Relaxed structures: HoCo2Si2

Films of HoCo2Si2 with (100) faces were cut to different thicknesses. Each has the bulk's composition, and bare surfaces. The in-plane lattice was held at the bulk's, and all atoms relaxed.

HoCo2Si2 (I4/mmm), spin-polarized, relaxed in PBEsol:
{"group": "I4/mmm", "cell": {"a": 3.828, "c": 9.647}, "sites": [["Co", "4d", 0, 0.5, 0.25], ["Ho", "2a", 0, 0, 0], ["Si", "4e", 0, 0, 0.3719]]}

HoCo2Si2 (I4/mmm), spin-polarized, relaxed in r2SCAN:
{"group": "I4/mmm", "cell": {"a": 3.84, "c": 9.665}, "sites": [["Co", "4d", 0, 0.5, 0.25], ["Ho", "2a", 0, 0, 0], ["Si", "4e", 0, 0, 0.3717]]}

The (100) surface of HoCo2Si2 (I4/mmm), 3.8 Å film, spin-polarized, relaxed in PBEsol:
10
Lattice="9.6469 0 0 0 3.8276 0 0 0 14.9138" pbc="T T F"
Si 1.241 1.914 6.245
Si 8.406 1.914 6.245
Ho 4.823 1.914 6.705
Co 2.308 0 6.78
Co 7.339 0 6.78
Co 2.515 1.914 8.134
Co 7.132 1.914 8.134
Ho 0 0 8.209
Si 3.583 0 8.669
Si 6.064 0 8.669

The (100) surface of HoCo2Si2 (I4/mmm), 3.8 Å film, spin-polarized, relaxed in r2SCAN (doubtful):
10
Lattice="9.6653 0 0 0 3.8401 0 0 0 14.9138" pbc="T T F"
Si 1.23 1.92 6.227
Si 8.435 1.92 6.227
Co 2.324 0 6.773
Co 7.342 0 6.773
Ho 4.833 1.92 6.773
Ho 0 0 8.14
Co 2.509 1.92 8.14
Co 7.156 1.92 8.14
Si 3.602 0 8.687
Si 6.063 0 8.687
